Relaxed structures: Ga2NAs

The amount of Te in Ga2NAs was varied, by putting it in place of one As atom in cells of 28 and 16 atoms. In each cell the atoms and the lattice relaxed.

Te substituting for As in Ga2NAs (R3m), 14.3% Te, relaxed in PBEsol (VASP):
{"group": "R3", "cell": {"a": 9.579, "c": 18.134}, "sites": [["As", "9b", 0.0467, 0.8107, 0.0043], ["As", "9b", 0.1433, 0.4312, 0.3369], ["Ga", "3a", 0, 0, 0.1891], ["Ga", "3a", 0, 0, 0.7315], ["Ga", "9b", 0.0493, 0.8115, 0.8683], ["Ga", "9b", 0.0522, 0.7955, 0.4008], ["Ga", "9b", 0.1405, 0.4273, 0.7298], ["Ga", "9b", 0.1438, 0.4277, 0.2005], ["N", "3a", 0, 0, 0.8394], ["N", "9b", 0.0483, 0.8092, 0.5069], ["N", "9b", 0.1421, 0.4284, 0.8375], ["Te", "3a", 0, 0, 0.335]]}

Te substituting for As in Ga2NAs (R3m), 25% Te, relaxed in PBEsol (VASP):
{"group": "R3m", "cell": {"a": 7.292, "c": 18.261}, "sites": [["As", "9b", 0.1695, 0.339, 0.7098], ["Ga", "3a", 0, 0, 0.5236], ["Ga", "3a", 0, 0, 0.9809], ["Ga", "9b", 0.0007, 0.5004, 0.5138], ["Ga", "9b", 0.1777, 0.3553, 0.3146], ["N", "3a", 0, 0, 0.8741], ["N", "9b", 0.0018, 0.5009, 0.8755], ["Te", "3a", 0, 0, 0.3802]]}
